Relaxed structures: YScGaN3

In strained YScGaN3, one N atom in 12 (next to 3 Ga and 3 Y) was replaced by C, O or S. All runs used one cell of 24 atoms, in which the atoms and the lattice normal to the strained plane relaxed.

YScGaN3 (P3m1), under -3% of biaxial strain in the (0001) plane, relaxed in PBE (Quantum ESPRESSO):
{"group": "P3m1", "cell": {"a": 3.17, "c": 7.883}, "sites": [["Ga", "1a", 0, 0, 0.6614], ["N", "1a", 0, 0, 0.1799], ["N", "1b", "1/3", "2/3", 0.8092], ["N", "1c", "2/3", "1/3", 0.507], ["Sc", "1b", "1/3", "2/3", 0.3482], ["Y", "1c", "2/3", "1/3", 0.9942]]}

C substituting for N (next to 3 Ga and 3 Y) in YScGaN3 (P3m1), under -3% of biaxial strain in the (0001) plane, 1 in 12, spin-polarized, relaxed in PBE (Quantum ESPRESSO):
{"group": "P3m1", "cell": {"a": 6.34, "c": 7.922}, "sites": [["C", "1a", 0, 0, 0.8005], ["Ga", "1c", "2/3", "1/3", 0.6603], ["Ga", "3d", 0.167, 0.3341, 0.6647], ["N", "1b", "1/3", "2/3", 0.5107], ["N", "1c", "2/3", "1/3", 0.1811], ["N", "3d", 0.167, 0.334, 0.1801], ["N", "3d", 0.3374, 0.1687, 0.5022], ["N", "3d", 0.5004, 0.0008, 0.8096], ["Sc", "1a", 0, 0, 0.3488], ["Sc", "3d", 0.0005, 0.5003, 0.349], ["Y", "1b", "1/3", "2/3", 0.9949], ["Y", "3d", 0.3349, 0.1675, 0.9957]]}

O substituting for N (next to 3 Ga and 3 Y) in YScGaN3 (P3m1), under -3% of biaxial strain in the (0001) plane, 1 in 12, relaxed in PBE (Quantum ESPRESSO):
{"group": "P3m1", "cell": {"a": 6.34, "c": 7.929}, "sites": [["Ga", "1c", "2/3", "1/3", 0.663], ["Ga", "3d", 0.1737, 0.3473, 0.6517], ["N", "1b", "1/3", "2/3", 0.5046], ["N", "1c", "2/3", "1/3", 0.1818], ["N", "3d", 0.0015, 0.5007, 0.8068], ["N", "3d", 0.1664, 0.3328, 0.1821], ["N", "3d", 0.3294, 0.1647, 0.5141], ["O", "1a", 0, 0, 0.8244], ["Sc", "1a", 0, 0, 0.3464], ["Sc", "3d", 0.5005, 0.001, 0.3431], ["Y", "1b", "1/3", "2/3", 0.9951], ["Y", "3d", 0.3344, 0.1672, 0.9971]]}

S substituting for N (next to 3 Ga and 3 Y) in YScGaN3 (P3m1), under -3% of biaxial strain in the (0001) plane, 1 in 12, relaxed in PBE (Quantum ESPRESSO):
{"group": "P3m1", "cell": {"a": 6.34, "c": 8.12}, "sites": [["Ga", "1c", "2/3", "1/3", 0.668], ["Ga", "3d", 0.1806, 0.3613, 0.6489], ["N", "1b", "1/3", "2/3", 0.5034], ["N", "1c", "2/3", "1/3", 0.1892], ["N", "3d", 0.0002, 0.5001, 0.8062], ["N", "3d", 0.1671, 0.3342, 0.1825], ["N", "3d", 0.3352, 0.1676, 0.5043], ["S", "1a", 0, 0, 0.7986], ["Sc", "1a", 0, 0, 0.3501], ["Sc", "3d", 0.5014, 0.0029, 0.3459], ["Y", "1b", "1/3", "2/3", 0.9898], ["Y", "3d", 0.343, 0.1715, 0.0124]]}
